Relaxed structures: TiCo2

A uniaxial stress strained TiCo2 along [001]. Positive strain is tensile. The atoms and the rest of the lattice relaxed, so that the only stress is the imposed one.

TiCo2 (Fd-3m), -3% uniaxial strain along [001], relaxed in PBEsol (GPAW):
{"group": "I4_1/amd", "origin": 2, "cell": {"a": 4.688, "c": 6.366}, "sites": [["Co", "8c", 0, 0, 0], ["Ti", "4b", 0, 0.25, 0.375]]}

TiCo2 (Fd-3m), -1.5% uniaxial strain along [001], relaxed in PBEsol (GPAW):
{"group": "I4_1/amd", "origin": 2, "cell": {"a": 4.664, "c": 6.465}, "sites": [["Co", "8c", 0, 0, 0], ["Ti", "4b", 0, 0.25, 0.375]]}

TiCo2 (Fd-3m), +1.5% uniaxial strain along [001], relaxed in PBEsol (GPAW):
{"group": "I4_1/amd", "origin": 2, "cell": {"a": 4.62, "c": 6.662}, "sites": [["Co", "8c", 0, 0, 0], ["Ti", "4b", 0, 0.25, 0.375]]}

TiCo2 (Fd-3m), +3% uniaxial strain along [001], relaxed in PBEsol (GPAW):
{"group": "I4_1/amd", "origin": 2, "cell": {"a": 4.599, "c": 6.76}, "sites": [["Co", "8c", 0, 0, 0], ["Ti", "4b", 0, 0.25, 0.375]]}

TiCo2 (Fd-3m), +3% uniaxial strain along [001], other dimensions held, relaxed in PBEsol (GPAW):
{"group": "I4_1/amd", "origin": 2, "cell": {"a": 4.641, "c": 6.76}, "sites": [["Co", "8c", 0, 0, 0], ["Ti", "4b", 0, 0.25, 0.375]]}
